Relaxed structures: Sr6RhSb2

Films of Sr6RhSb2 with (10-10) faces were cut to different thicknesses. Each has the bulk's composition, and bare surfaces. Indices refer to the conventional cell of the ordered crystal (P-62m). The in-plane lattice was held at the bulk's, and all atoms relaxed.

Sr6RhSb2 (P-62m), relaxed in PBEsol:
{"group": "P-62m", "cell": {"a": 8.663, "c": 4.65}, "sites": [["Rh", "1a", 0, 0, 0], ["Sb", "2d", "1/3", "2/3", 0.5], ["Sr", "3f", 0, 0.4086, 0], ["Sr", "3g", 0, 0.7577, 0.5]]}

The (10-10) surface of Sr6RhSb2 (P-62m), 7.5 Å film, relaxed in r2SCAN:
9
Lattice="8.7785 0 0 0 4.725 0 0 0 19.1314" pbc="T T F"
Sr 6.739 0 6.307
Sb 8.65 2.363 7.281
Sr 3.167 2.363 7.494
Sr 0.813 0 9.566
Rh 4.134 0 9.566
Sr 6.222 2.363 9.566
Sr 3.167 2.363 11.638
Sb 8.65 2.363 11.85
Sr 6.739 0 12.824

The (10-10) surface of Sr6RhSb2 (P-62m), 7.5 Å film, relaxed in PBEsol:
9
Lattice="8.6631 0 0 0 4.6505 0 0 0 19.1314" pbc="T T F"
Sr 6.565 0 6.456
Sb 8.548 2.325 7.272
Sr 3.143 2.325 7.575
Sr 0.772 0 9.566
Rh 4.17 0 9.566
Sr 6.195 2.325 9.566
Sr 3.143 2.325 11.557
Sb 8.548 2.325 11.86
Sr 6.565 0 12.675

The (10-10) surface of Sr6RhSb2 (P-62m), 15.0 Å film, relaxed in r2SCAN:
18
Lattice="8.7785 0 0 0 4.725 0 0 0 26.6339" pbc="T T F"
Sr 6.88 0 6.341
Sb 0.057 2.363 7.324
Sr 3.314 2.363 7.407
Sr 6.379 2.363 9.506
Sr 0.746 0 9.6
Rh 4.327 0 9.634
Sr 3.163 2.363 11.294
Sb 8.63 2.363 12.13
Sr 6.007 0 12.608
Sr 1.618 0 14.026
Sb 4.241 2.363 14.504
Sr 7.552 2.363 15.34
Sr 5.135 0 17.034
Rh 8.716 0 16.999
Sr 1.99 2.363 17.127
Sr 7.704 2.363 19.227
Sb 4.446 2.363 19.31
Sr 2.491 0 20.293

The (10-10) surface of Sr6RhSb2 (P-62m), 15.0 Å film, relaxed in PBEsol:
18
Lattice="8.6631 0 0 0 4.6505 0 0 0 26.6339" pbc="T T F"
Sr 6.692 0 6.512
Sb 0.034 2.325 7.381
Sr 3.273 2.325 7.513
Sr 0.765 0 9.631
Rh 4.282 0 9.616
Sr 6.313 2.325 9.584
Sr 3.138 2.325 11.315
Sb 8.538 2.325 12.146
Sr 5.949 0 12.621
Sr 1.617 0 14.013
Sb 4.207 2.325 14.488
Sr 7.47 2.325 15.319
Sr 5.097 0 17.003
Rh 8.613 0 17.017
Sr 1.981 2.325 17.05
Sr 7.605 2.325 19.121
Sb 4.366 2.325 19.253
Sr 2.361 0 20.122

The (10-10) surface of Sr6RhSb2 (P-62m), 22.5 Å film, relaxed in r2SCAN:
27
Lattice="8.7785 0 0 0 4.725 0 0 0 34.1364" pbc="T T F"
Sr 6.954 0 6.274
Sb 0.122 2.363 7.265
Sr 3.38 2.363 7.365
Sr 0.81 0 9.548
Sr 6.44 2.363 9.451
Rh 4.381 0 9.621
Sr 3.225 2.363 11.257
Sb 8.68 2.363 12.061
Sr 6.054 0 12.562
Sr 1.696 0 13.951
Sb 4.272 2.363 14.514
Sr 7.586 2.363 15.233
Sr 5.03 0 17.068
Rh 8.658 0 17.068
Sr 2.012 2.363 17.068
Sr 7.586 2.363 18.904
Sb 4.272 2.363 19.623
Sr 1.696 0 20.185
Sr 6.054 0 21.574
Sb 8.68 2.363 22.076
Sr 3.225 2.363 22.879
Rh 4.381 0 24.516
Sr 0.81 0 24.589
Sr 6.44 2.363 24.685
Sr 3.38 2.363 26.772
Sb 0.122 2.363 26.871
Sr 6.954 0 27.862

The (10-10) surface of Sr6RhSb2 (P-62m), 22.5 Å film, relaxed in PBEsol:
27
Lattice="8.6631 0 0 0 4.6505 0 0 0 34.1364" pbc="T T F"
Sr 6.754 0 6.494
Sb 0.089 2.325 7.368
Sr 3.329 2.325 7.518
Sr 0.822 0 9.624
Rh 4.331 0 9.64
Sr 6.365 2.325 9.574
Sr 3.195 2.325 11.325
Sb 8.583 2.325 12.12
Sr 5.988 0 12.619
Sr 1.676 0 14.004
Sb 4.228 2.325 14.545
Sr 7.501 2.325 15.255
Sr 5.006 0 17.068
Rh 8.555 0 17.068
Sr 1.998 2.325 17.068
Sr 7.501 2.325 18.882
Sb 4.228 2.325 19.591
Sr 1.676 0 20.133
Sr 5.988 0 21.518
Sb 8.583 2.325 22.017
Sr 3.195 2.325 22.811
Sr 0.822 0 24.513
Rh 4.331 0 24.496
Sr 6.365 2.325 24.563
Sr 3.329 2.325 26.619
Sb 0.089 2.325 26.768
Sr 6.754 0 27.642
